Relaxed structures: BN

In BN at 2 GPa, every B atom was replaced by Al or Ga. Each began in the structure of BN, and the atoms and the lattice relaxed at 2 GPa within its symmetry.

AlN (P63/mmc), at 2 GPa, relaxed in rev-vdW-DF2 (VASP):
{"group": "P6_3/mmc", "cell": {"a": 3.115, "c": 6.829}, "sites": [["Al", "2b", 0, 0, 0.25], ["N", "2d", "1/3", "2/3", 0.75]]}

GaN (P63/mmc), at 2 GPa, relaxed in rev-vdW-DF2 (VASP) (doubtful):
{"group": "P6_3/mmc", "cell": {"a": 3.193, "c": 6.637}, "sites": [["Ga", "2b", 0, 0, 0.25], ["N", "2d", "1/3", "2/3", 0.75]]}
